Relaxed structures: InAlSb2

Films of InAlSb2 with (11-20) faces were cut to different thicknesses. Each has the bulk's composition, and bare surfaces. Indices refer to the conventional cell of the ordered crystal (R3m). On the cubic axes of the simpler crystal in which Al and In aren't told apart, (11-20) is of the type {110}. The in-plane lattice was held at the bulk's, and all atoms relaxed.

The (11-20) surface of InAlSb2 (R3m), 11.2 Å film, relaxed in PBEsol (VASP):
20
Lattice="7.7646 0 0 -2.5903 7.3232 0 0 0 21.9695" pbc="T T F"
Sb 6.444 0.788 6.098
Sb 1.466 4.596 6.361
In -1.009 3.424 6.976
Al 1.618 7.139 7.147
In 7.611 0.098 8.603
Al 2.441 3.766 8.715
Sb 4.966 4.621 8.724
Sb 2.522 1.056 8.792
Al 3.759 0.073 10.985
Sb 6.305 0.936 10.985
In 6.387 3.747 10.985
Sb 1.293 4.682 10.985
Sb 2.522 1.056 13.177
Sb 4.966 4.621 13.245
Al 2.441 3.766 13.254
In 7.611 0.098 13.366
Al 1.618 7.139 14.823
In -1.009 3.424 14.993
Sb 1.466 4.596 15.609
Sb 6.444 0.788 15.871
